Relaxed structures: HfPd2

In HfPd2, one Pd atom in 18 was replaced by Pt or Au. All runs used one cell of 27 atoms, in which the atoms and the lattice relaxed.

Pt substituting for Pd in HfPd2 (I4/mmm), 1 in 18, relaxed in r2SCAN (VASP):
{"group": "I4mm", "cell": {"a": 10.199, "c": 8.721}, "sites": [["Hf", "2a", 0, 0, 0.3367], ["Hf", "8c", 0.1657, 0.1657, 0.8318], ["Hf", "8d", 0, 0.3333, 0.3333], ["Pd", "2a", 0, 0, 0.0004], ["Pd", "8c", 0.167, 0.167, 0.4944], ["Pd", "8c", 0.1673, 0.1673, 0.1733], ["Pd", "8d", 0, 0.3316, 0.9927], ["Pd", "8d", 0, 0.3365, 0.6708], ["Pt", "2a", 0, 0, 0.6772]]}

Pt substituting for Pd in HfPd2 (I4/mmm), 1 in 18, relaxed in PBE (VASP):
{"group": "I4mm", "cell": {"a": 10.282, "c": 8.763}, "sites": [["Hf", "2a", 0, 0, 0.3365], ["Hf", "8c", 0.1657, 0.1657, 0.8318], ["Hf", "8d", 0, 0.3332, 0.3333], ["Pd", "2a", 0, 0, 0.0001], ["Pd", "8c", 0.1669, 0.1669, 0.4944], ["Pd", "8c", 0.1673, 0.1673, 0.1733], ["Pd", "8d", 0, 0.3317, 0.9928], ["Pd", "8d", 0, 0.3364, 0.6709], ["Pt", "2a", 0, 0, 0.6771]]}

Au substituting for Pd in HfPd2 (I4/mmm), 1 in 18, relaxed in r2SCAN (VASP):
{"group": "I4mm", "cell": {"a": 10.231, "c": 8.699}, "sites": [["Au", "2a", 0, 0, 0.6682], ["Hf", "2a", 0, 0, 0.3291], ["Hf", "8c", 0.1689, 0.1689, 0.8356], ["Hf", "8d", 0, 0.3336, 0.3333], ["Pd", "2a", 0, 0, 0.9923], ["Pd", "8c", 0.1664, 0.1664, 0.4943], ["Pd", "8c", 0.1667, 0.1667, 0.1718], ["Pd", "8d", 0, 0.3337, 0.6729], ["Pd", "8d", 0, 0.3338, 0.9947]]}

Au substituting for Pd in HfPd2 (I4/mmm), 1 in 18, relaxed in PBE (VASP):
{"group": "I4mm", "cell": {"a": 10.314, "c": 8.743}, "sites": [["Au", "2a", 0, 0, 0.6682], ["Hf", "2a", 0, 0, 0.3288], ["Hf", "8c", 0.1689, 0.1689, 0.8356], ["Hf", "8d", 0, 0.3336, 0.3333], ["Pd", "2a", 0, 0, 0.9923], ["Pd", "8c", 0.1664, 0.1664, 0.4942], ["Pd", "8c", 0.1668, 0.1668, 0.1718], ["Pd", "8d", 0, 0.3336, 0.673], ["Pd", "8d", 0, 0.3339, 0.9947]]}
